Computed properties of Ga2B2N3Sb (Amm2)

This crystal was built from Al2B2N3P (Amm2; itself made from BN by substitution) by replacing P by Sb, then replacing Al by Ga.

Method
Structure relaxed by PBE in the program VASP. Relaxed separately: the machine-learned potential PET-OMAD-S.

Computing times, on virtual CPUs of a shared server
Method | k-points | One run
PBE (VASP) | 12×6×6 | 5.6 min on 1 CPU
rSCAN (VASP) | 12×6×6 | 5 min on 6 CPUs
PET-OMAD-S | n/a | under 1 s on 1 CPU
One run is the wall time to compute the 8-atom cell from scratch, at fixed geometry with those k-points, plus any analysis of its bands, orbitals and charges, which differs between methods.

An atom moved by 1.4 Å as the cell relaxed, so its bonds may not be those that it was built with. The cell's proportions changed by 74% as it relaxed. A machine-learned potential finds that this structure, once disturbed, distorts and gains at least 114 meV per atom. The density of states is a broadened average over interpolated bands, and can be 20% or more from the value at the Fermi level itself. The orbitals' densities at the program's own Fermi level add up to more than the PBE density of states. Two such values in three are over 10% too low, and some by half.

Properties
Property | Method and value
Formation energy (eV/atom) | PBE gives −0.010, PET-OMAD-S gives −0.061
Volume per atom (Å³) | PBE gives 22.87, PET-OMAD-S gives 21.98
Density of states at E_F (states/eV per atom) | PBE gives 0.08

It has no band gap in PBE, and the states at the Fermi level are mainly Sb p and Ga p. With 17×8×8 k-points in place of 12×6×6, PBE gives a density of states at E_F of 0.15 states/eV per atom.

Stability
At 0 K, PET-OMAD-S finds it unstable, with imaginary vibration at the zone centre (down to 35i cm⁻¹).

Structure
The crystal is orthorhombic (Amm2). Its primitive cell in POSCAR format:
Ga2B2N3Sb
1.0
2.8201 0 0
0 3.78 8.5804
0 -3.78 8.5804
B N Ga Sb
2 3 2 1
Direct
0.5 0.0542 0.0542
0.5 0.352 0.352
0 0.0541 0.0541
0.5 0.5286 0.1766
0.5 0.1766 0.5286
0 0.6555 0.9963
0 0.9963 0.6555
0 0.6827 0.6827